Computed properties of Hf2V2TiN5 (Immm)

Hf2V2TiN5 was derived from Hf2Zr2TiN5 (Immm; itself made from HfN by substitution) by replacing Zr by V.

GPAW relaxed the cell in PBEsol, with GPAW's PBE PAW data sets, plane waves to 850 eV, Gaussian smearing of 0.1 eV. A copy was also relaxed with the machine-learned potential PET-OMat-S.

Computing times, on virtual CPUs of a shared server
Method | k-points | One run
PBEsol (GPAW) | 10×10×10 | 16 min on 8 CPUs
LAK (VASP) | 10×10×10 | not given
PET-OMat-S | n/a | under 1 s on 1 CPU
One run is the wall time to compute the 10-atom cell from scratch, at fixed geometry with those k-points, plus any analysis of its bands, orbitals and charges, which differs between methods.

The density of states is a broadened average over interpolated bands, and can be 20% or more from the value at the Fermi level itself.

The crystal is orthorhombic (Immm). Its primitive cell in fractional coordinates:
a, b, c = 3.055, 4.328, 8.006 Å; α, β, γ = 105.68°, 101°, 90°
N 0.8042 0.3042 0.6084
N 0.1958 0.6958 0.3916
N 0.594 0.094 0.188
N 0 0.5 0
N 0.406 0.906 0.812
Ti 0 0 0
V 0.4088 0.4088 0.8176
V 0.5912 0.5912 0.1824
Hf 0.8053 0.8053 0.6107
Hf 0.1947 0.1947 0.3893

Property | PBEsol | PET-OMat-S
Formation energy (eV/atom) | −1.533 | −1.463
Volume per atom (Å³) | 9.99 | 10.30
Bulk modulus (GPa) | n/a | 239
Density of states within 0.4 eV of E_F (states/eV per atom) | 0.59 | n/a

It has no band gap in PBEsol, and the states at the Fermi level are mainly V d.

At 0 K, PET-OMat-S finds it unstable, with imaginary vibration in a supercell of 80 atoms (down to 29i cm⁻¹).